Relaxed structures: BC2N

A uniaxial stress strained BC2N along [010]. Positive strain is tensile. The atoms and the rest of the lattice relaxed, so that the only stress is the imposed one.

BC2N (Pmm2), +1.5% uniaxial strain along [010], relaxed in PBE (VASP):
{"group": "Pmm2", "cell": {"a": 2.538, "b": 2.605, "c": 3.637}, "sites": [["B", "1b", 0, 0.5, 0.877], ["C", "1a", 0, 0, 0.1339], ["C", "1c", 0.5, 0, 0.3676], ["N", "1d", 0.5, 0.5, 0.6205]]}

BC2N (Pmm2), +3% uniaxial strain along [010], relaxed in PBE (VASP):
{"group": "Pmm2", "cell": {"a": 2.538, "b": 2.643, "c": 3.629}, "sites": [["B", "1b", 0, 0.5, 0.8774], ["C", "1a", 0, 0, 0.1334], ["C", "1c", 0.5, 0, 0.3671], ["N", "1d", 0.5, 0.5, 0.6211]]}

BC2N (Pmm2), +4.5% uniaxial strain along [010], relaxed in PBE (VASP):
{"group": "Pmm2", "cell": {"a": 2.537, "b": 2.682, "c": 3.621}, "sites": [["B", "1b", 0, 0.5, 0.8777], ["C", "1a", 0, 0, 0.1331], ["C", "1c", 0.5, 0, 0.3665], ["N", "1d", 0.5, 0.5, 0.6217]]}

BC2N (Pmm2), +4.5% uniaxial strain along [010], other dimensions held, relaxed in PBE (VASP):
{"group": "Pmm2", "cell": {"a": 2.538, "b": 2.682, "c": 3.645}, "sites": [["B", "1b", 0, 0.5, 0.8777], ["C", "1a", 0, 0, 0.1333], ["C", "1c", 0.5, 0, 0.3663], ["N", "1d", 0.5, 0.5, 0.6217]]}
